Relaxed structures: Pb2F2ClBr

One point defect at a time was put into Pb2F2ClBr: F vacancy; Pb-on-Br antisite; O interstitial. The perfect cell has 24 atoms. Its lattice was held, and the atoms relaxed.

Pb2F2ClBr (P4mm), relaxed in PBEsol (Quantum ESPRESSO):
{"group": "P4mm", "cell": {"a": 4.097, "c": 7.45}, "sites": [["Br", "1b", 0.5, 0.5, 0.3606], ["Cl", "1a", 0, 0, 0.6579], ["F", "2c", 0, 0.5, 0.9974], ["Pb", "1a", 0, 0, 0.1926], ["Pb", "1b", 0.5, 0.5, 0.7942]]}

A neutral F vacancy in Pb2F2ClBr (P4mm), 24-atom cell, spin-polarized, relaxed in PBEsol (Quantum ESPRESSO):
{"group": "Imm2", "cell": {"a": 8.193, "b": 8.193, "c": 14.901}, "sites": [["Br", "4c", 0.2462, 0.5, 0.8206], ["Br", "4c", 0.2476, 0, 0.8196], ["Cl", "4d", 0, 0.2474, 0.1699], ["Cl", "4d", 0, 0.2527, 0.6698], ["F", "2a", 0, 0, 0.5006], ["F", "2b", 0, 0.5, 0.0023], ["F", "2b", 0, 0.5, 0.5006], ["F", "8e", 0.2456, 0.2472, 0.5015], ["Pb", "4c", 0.2473, 0.5, 0.6025], ["Pb", "4c", 0.2483, 0, 0.6025], ["Pb", "4d", 0, 0.2451, 0.9079], ["Pb", "4d", 0, 0.2481, 0.4019]]}

A neutral Pb-on-Br antisite in Pb2F2ClBr (P4mm), 24-atom cell, spin-polarized, relaxed in PBEsol (Quantum ESPRESSO):
{"group": "I4mm", "cell": {"a": 8.193, "c": 14.901}, "sites": [["Br", "2a", 0, 0, 0.0801], ["Br", "4b", 0, 0.5, 0.0722], ["Cl", "8c", 0.2472, 0.2472, 0.4279], ["F", "8d", 0, 0.2431, 0.7587], ["F", "8d", 0, 0.2748, 0.2499], ["Pb", "2a", 0, 0, 0.3149], ["Pb", "2a", 0, 0, 0.5187], ["Pb", "2a", 0, 0, 0.8628], ["Pb", "4b", 0, 0.5, 0.357], ["Pb", "8c", 0.2396, 0.2396, 0.6548]]}

A neutral O interstitial in Pb2F2ClBr (P4mm), 24-atom cell, relaxed in PBEsol (Quantum ESPRESSO):
25
Lattice="0 8.193 0 -8.193 0 0 4.0965 4.0965 7.4505" pbc="T T T"
F -2.091 0.011 0.005
F -6.177 0.056 0.02
F -2.054 4.14 0.046
F -0.041 6.18 0.011
F -8.094 2.11 0.145
Pb -6.162 6.162 1.306
Pb -2.053 2.064 1.438
Pb -2.036 6.165 1.53
Pb -6.1 2.07 1.588
Cl -0.006 4.196 2.531
Cl -0.014 8.22 2.512
Cl -4.073 4.109 2.571
Cl -4.167 8.148 2.57
Br 1.56 5.75 4.293
Br -2.006 10.217 4.744
Br -2.051 6.145 4.757
Br 2.02 10.235 4.764
O 2.718 6.252 5.591
Pb -4.161 4.245 6
Pb -4.141 8.192 5.966
Pb -0.022 8.164 5.971
Pb -0.108 4.009 6.065
F 0.013 6.134 7.445
F -1.974 8.178 7.423
F 0.011 10.178 7.43
